Relaxed structures: NiAl

Shear strain was applied to NiAl between [110] and [001]. The strain is the decrease of the right angle between them, in hundredths of a radian. Only the atoms relaxed in the strained cells.

NiAl (Pm-3m), relaxed in MS-PBEl (VASP):
{"group": "Pm-3m", "cell": {"a": 2.871}, "sites": [["Al", "1b", 0.5, 0.5, 0.5], ["Ni", "1a", 0, 0, 0]]}

NiAl (Pm-3m), +1.5% shear strain between [110] and [001], relaxed in r2SCAN (our DFT code):
{"group": "C2/m", "cell": {"a": 4.049, "b": 4.049, "c": 2.863, "beta": 90.86}, "sites": [["Al", "2d", 0, 0.5, 0.5], ["Ni", "2a", 0, 0, 0]]}

NiAl (Pm-3m), +1.5% shear strain between [110] and [001], relaxed in MS-PBEl (VASP):
{"group": "C2/m", "cell": {"a": 4.061, "b": 4.061, "c": 2.871, "beta": 90.86}, "sites": [["Al", "2d", 0, 0.5, 0.5], ["Ni", "2a", 0, 0, 0]]}

NiAl (Pm-3m), +1.5% shear strain between [110] and [001], relaxed in LAK (VASP):
{"group": "C2/m", "cell": {"a": 4.09, "b": 4.09, "c": 2.892, "beta": 90.86}, "sites": [["Al", "2d", 0, 0.5, 0.5], ["Ni", "2a", 0, 0, 0]]}

NiAl (Pm-3m), +1.5% shear strain between [110] and [001], relaxed in HSE06 (our DFT code):
{"group": "C2/m", "cell": {"a": 4.054, "b": 4.054, "c": 2.867, "beta": 90.86}, "sites": [["Al", "2d", 0, 0.5, 0.5], ["Ni", "2a", 0, 0, 0]]}

NiAl (Pm-3m), +1.5% shear strain between [110] and [001], relaxed in LDA (CP2K):
{"group": "C2/m", "cell": {"a": 3.992, "b": 3.992, "c": 2.823, "beta": 90.86}, "sites": [["Al", "2d", 0, 0.5, 0.5], ["Ni", "2a", 0, 0, 0]]}

NiAl (Pm-3m), +3% shear strain between [110] and [001], relaxed in r2SCAN (our DFT code):
{"group": "C2/m", "cell": {"a": 4.049, "b": 4.049, "c": 2.863, "beta": 91.72}, "sites": [["Al", "2d", 0, 0.5, 0.5], ["Ni", "2a", 0, 0, 0]]}

NiAl (Pm-3m), +3% shear strain between [110] and [001], relaxed in MS-PBEl (VASP):
{"group": "C2/m", "cell": {"a": 4.061, "b": 4.061, "c": 2.872, "beta": 91.72}, "sites": [["Al", "2d", 0, 0.5, 0.5], ["Ni", "2a", 0, 0, 0]]}

NiAl (Pm-3m), +3% shear strain between [110] and [001], relaxed in LAK (VASP):
{"group": "C2/m", "cell": {"a": 4.091, "b": 4.09, "c": 2.892, "beta": 91.72}, "sites": [["Al", "2d", 0, 0.5, 0.5], ["Ni", "2a", 0, 0, 0]]}

NiAl (Pm-3m), +3% shear strain between [110] and [001], relaxed in HSE06 (our DFT code):
{"group": "C2/m", "cell": {"a": 4.055, "b": 4.054, "c": 2.867, "beta": 91.72}, "sites": [["Al", "2d", 0, 0.5, 0.5], ["Ni", "2a", 0, 0, 0]]}

NiAl (Pm-3m), +4.5% shear strain between [110] and [001], relaxed in r2SCAN (our DFT code):
{"group": "C2/m", "cell": {"a": 4.05, "b": 4.049, "c": 2.864, "beta": 92.58}, "sites": [["Al", "2d", 0, 0.5, 0.5], ["Ni", "2a", 0, 0, 0]]}

NiAl (Pm-3m), +4.5% shear strain between [110] and [001], relaxed in MS-PBEl (VASP):
{"group": "C2/m", "cell": {"a": 4.062, "b": 4.061, "c": 2.872, "beta": 92.58}, "sites": [["Al", "2d", 0, 0.5, 0.5], ["Ni", "2a", 0, 0, 0]]}

NiAl (Pm-3m), +4.5% shear strain between [110] and [001], relaxed in LAK (VASP):
{"group": "C2/m", "cell": {"a": 4.091, "b": 4.09, "c": 2.893, "beta": 92.58}, "sites": [["Al", "2d", 0, 0.5, 0.5], ["Ni", "2a", 0, 0, 0]]}

NiAl (Pm-3m), +4.5% shear strain between [110] and [001], relaxed in HSE06 (our DFT code):
{"group": "C2/m", "cell": {"a": 4.055, "b": 4.054, "c": 2.868, "beta": 92.58}, "sites": [["Al", "2d", 0, 0.5, 0.5], ["Ni", "2a", 0, 0, 0]]}
